Trigonal NaYF2I2 from first principles

NaYF2I2 was derived from NaYF2Cl2 (R3m; itself made from CaF2 by substitution) by replacing Cl by I.

Method
PBE: plane-wave DFT (our DFT code), gave the structure
PET-MAD-S 1.6: machine-learned potential, relaxed for itself
r2SCAN: meta-GGA DFT (VASP), at the PBE geometry

Computing times, on virtual CPUs of a shared Intel Xeon (Granite Rapids) server
Method | k-points | One run
PBE (our DFT code) | 6×6×6 | 43 s on 1 CPU
r2SCAN (VASP) | 6×6×6 | not given
PET-MAD-S 1.6 | n/a | under 1 s on 1 CPU
One run is the wall time to compute the 6-atom cell from scratch, at fixed geometry with those k-points, plus any analysis of its bands, orbitals and charges, which differs between methods.

An atom moved by 2.1 Å as the cell relaxed, so its bonds may not be those that it was built with. The cell's proportions changed by 57% as it relaxed. A machine-learned potential finds that this structure, once disturbed, distorts and gains at least 142 meV per atom. Spin-orbit coupling is left out of the properties listed below, though the crystal holds I. The formation energy's elemental references include the I2 molecule.

Structure
{"space_group": "R3m (No. 160, hexagonal axes)", "abc_angstrom": [4.24, 4.24, 32.397], "angles": [90, 90, 120], "sites": [["F", "3a", 0, 0, 0.2905], ["F", "3a", 0, 0, 0.9056], ["Na", "3a", 0, 0, 0.5126], ["I", "3a", 0, 0, 0.129], ["I", "3a", 0, 0, 0.6946], ["Y", "3a", 0, 0, 0.9677]]}

Properties
Property | PBE | PET-MAD-S 1.6 | r2SCAN
Band gap (eV) | 0.82 | n/a | 1.02
Formation energy (eV/atom) | −2.375 | −2.631 | n/a
Volume per atom (Å³) | 28.02 | 26.16 | n/a
Harmonic-mean hole mass (m_e) | 0.80 | n/a | n/a
Highest TO phonon at Γ (cm⁻¹) | 534 | 528 | n/a

In PBE the gap is indirect; the valence edge is mainly I p; the conduction edge is mainly Y d.

Stability
At 0 K, PBE finds a vibration that is very soft or unstable.